Relaxed structures: Li3CeSb2

Shear strain was applied to Li3CeSb2 between [11-20] and [1-100]. The strain is the decrease of the right angle between them, in hundredths of a radian. Only the atoms relaxed in the strained cells.

Li3CeSb2 (P-3m1), spin-polarized, relaxed in PBEsol (VASP):
{"group": "P-3m1", "cell": {"a": 4.541, "c": 7.231}, "sites": [["Ce", "1b", 0, 0, 0.5], ["Li", "1a", 0, 0, 0], ["Li", "2d", "1/3", "2/3", 0.1489], ["Sb", "2d", "1/3", "2/3", 0.7529]]}

Li3CeSb2 (P-3m1), spin-polarized, relaxed in WC (GPAW):
{"group": "P-3m1", "cell": {"a": 4.553, "c": 7.242}, "sites": [["Ce", "1b", 0, 0, 0.5], ["Li", "1a", 0, 0, 0], ["Li", "2d", "1/3", "2/3", 0.1495], ["Sb", "2d", "1/3", "2/3", 0.7512]]}

Li3CeSb2 (P-3m1), spin-polarized, relaxed in r2SCAN (VASP):
{"group": "P-3m1", "cell": {"a": 4.618, "c": 7.405}, "sites": [["Ce", "1b", 0, 0, 0.5], ["Li", "1a", 0, 0, 0], ["Li", "2d", "1/3", "2/3", 0.1417], ["Sb", "2d", "1/3", "2/3", 0.7564]]}

Li3CeSb2 (P-3m1), +1.2% shear strain between [11-20] and [1-100], spin-polarized, relaxed in PBEsol (VASP):
{"group": "P-1", "cell": {"a": 4.517, "b": 4.541, "c": 7.231, "alpha": 90.0, "beta": 90.0, "gamma": 119.48}, "sites": [["Ce", "1b", 0, 0, 0.5], ["Li", "1a", 0, 0, 0], ["Li", "2i", 0.3333, 0.6675, 0.8511], ["Sb", "2i", 0.3333, 0.6667, 0.2471]]}

Li3CeSb2 (P-3m1), +1.2% shear strain between [11-20] and [1-100], spin-polarized, relaxed in WC (GPAW):
{"group": "P-1", "cell": {"a": 4.529, "b": 4.553, "c": 7.242, "alpha": 90.0, "beta": 90.0, "gamma": 119.48}, "sites": [["Ce", "1b", 0, 0, 0.5], ["Li", "1a", 0, 0, 0], ["Li", "2i", 0.3333, 0.6674, 0.8506], ["Sb", "2i", 0.3334, 0.6668, 0.2488]]}

Li3CeSb2 (P-3m1), +2.4% shear strain between [11-20] and [1-100], spin-polarized, relaxed in PBEsol (VASP):
{"group": "P-1", "cell": {"a": 4.494, "b": 4.541, "c": 7.231, "alpha": 90.0, "beta": 90.0, "gamma": 118.97}, "sites": [["Ce", "1b", 0, 0, 0.5], ["Li", "1a", 0, 0, 0], ["Li", "2i", 0.3332, 0.6682, 0.8511], ["Sb", "2i", 0.3334, 0.6668, 0.247]]}

Li3CeSb2 (P-3m1), +2.4% shear strain between [11-20] and [1-100], spin-polarized, relaxed in WC (GPAW):
{"group": "P-1", "cell": {"a": 4.506, "b": 4.553, "c": 7.242, "alpha": 90.0, "beta": 90.0, "gamma": 118.97}, "sites": [["Ce", "1b", 0, 0, 0.5], ["Li", "1a", 0, 0, 0], ["Li", "2i", 0.3332, 0.6681, 0.8506], ["Sb", "2i", 0.3334, 0.667, 0.2488]]}

Li3CeSb2 (P-3m1), +3.6% shear strain between [11-20] and [1-100], spin-polarized, relaxed in PBEsol (VASP):
{"group": "P-1", "cell": {"a": 4.47, "b": 4.542, "c": 7.231, "alpha": 90.0, "beta": 90.0, "gamma": 118.44}, "sites": [["Ce", "1b", 0, 0, 0.5], ["Li", "1a", 0, 0, 0], ["Li", "2i", 0.3331, 0.6689, 0.8512], ["Sb", "2i", 0.3335, 0.667, 0.247]]}

Li3CeSb2 (P-3m1), +3.6% shear strain between [11-20] and [1-100], spin-polarized, relaxed in WC (GPAW):
{"group": "P-1", "cell": {"a": 4.482, "b": 4.554, "c": 7.242, "alpha": 90.0, "beta": 90.0, "gamma": 118.44}, "sites": [["Ce", "1b", 0, 0, 0.5], ["Li", "1a", 0, 0, 0], ["Li", "2i", 0.3331, 0.6687, 0.8507], ["Sb", "2i", 0.3335, 0.6671, 0.2487]]}

Li3CeSb2 (P-3m1), +3.6% shear strain between [11-20] and [1-100], spin-polarized, relaxed in r2SCAN (VASP):
{"group": "P-1", "cell": {"a": 4.545, "b": 4.618, "c": 7.411, "alpha": 90.0, "beta": 90.0, "gamma": 118.44}, "sites": [["Ce", "1b", 0, 0, 0.5], ["Li", "1a", 0, 0, 0], ["Li", "2i", 0.3318, 0.6689, 0.8586], ["Sb", "2i", 0.3341, 0.6673, 0.2436]]}
